Relaxed structures: ZrTiO4

Biaxial strain was applied to ZrTiO4 in the (100) plane. Positive strain is tensile. Indices refer to the conventional cell of the ordered crystal (Cmmm). On the tetragonal axes of the simpler crystal in which Ti and Zr aren't told apart, (100) is of the type {110}. The atoms and the rest of the lattice relaxed, so that the only stress is the imposed one.

ZrTiO4 (Cmmm), -1.6% biaxial strain in the (100) plane, relaxed in PBEsol (VASP):
{"group": "Cmmm", "cell": {"a": 6.599, "b": 6.692, "c": 3.058}, "sites": [["O", "4g", 0.1863, 0, 0], ["O", "4j", 0, 0.2927, 0.5], ["Ti", "2d", 0, 0, 0.5], ["Zr", "2b", 0, 0.5, 0]]}

ZrTiO4 (Cmmm), -0.8% biaxial strain in the (100) plane, relaxed in PBEsol (VASP):
{"group": "Cmmm", "cell": {"a": 6.653, "b": 6.667, "c": 3.083}, "sites": [["O", "4g", 0.1862, 0, 0], ["O", "4j", 0, 0.2934, 0.5], ["Ti", "2d", 0, 0, 0.5], ["Zr", "2b", 0, 0.5, 0]]}

ZrTiO4 (Cmmm), +0.8% biaxial strain in the (100) plane, relaxed in PBEsol (VASP):
{"group": "Cmmm", "cell": {"a": 6.616, "b": 6.76, "c": 3.132}, "sites": [["O", "4h", 0.2052, 0.5, 0.5], ["O", "4i", 0, 0.1858, 0], ["Ti", "2d", 0, 0, 0.5], ["Zr", "2b", 0, 0.5, 0]]}

ZrTiO4 (Cmmm), +1.6% biaxial strain in the (100) plane, relaxed in PBEsol (VASP):
{"group": "Cmmm", "cell": {"a": 6.591, "b": 6.814, "c": 3.157}, "sites": [["O", "4h", 0.2045, 0.5, 0.5], ["O", "4i", 0, 0.1857, 0], ["Ti", "2d", 0, 0, 0.5], ["Zr", "2b", 0, 0.5, 0]]}

ZrTiO4 (Cmmm), +1.6% biaxial strain in the (100) plane, other dimensions held, relaxed in PBEsol (VASP):
{"group": "Cmmm", "cell": {"a": 6.641, "b": 6.814, "c": 3.157}, "sites": [["O", "4h", 0.2044, 0.5, 0.5], ["O", "4i", 0, 0.1854, 0], ["Ti", "2d", 0, 0, 0.5], ["Zr", "2b", 0, 0.5, 0]]}
